Relaxed structures: TiPtS2Se2

In TiPtS2Se2, every Pt atom was replaced by V, Sn or Hf. Each began in the structure of TiPtS2Se2, and the atoms and the lattice relaxed within its symmetry.

TiSnS2Se2 (P2/m), held on the lattice of TiPtS2Se2, relaxed in PBE+D3(BJ) (VASP):
{"group": "P2/m", "cell": {"a": 5.673, "b": 3.547, "c": 5.9, "beta": 94.16}, "sites": [["S", "2m", 0.2526, 0, 0.6594], ["Se", "2n", 0.2925, 0.5, 0.1954], ["Sn", "1a", 0, 0, 0], ["Ti", "1f", 0, 0.5, 0.5]]}
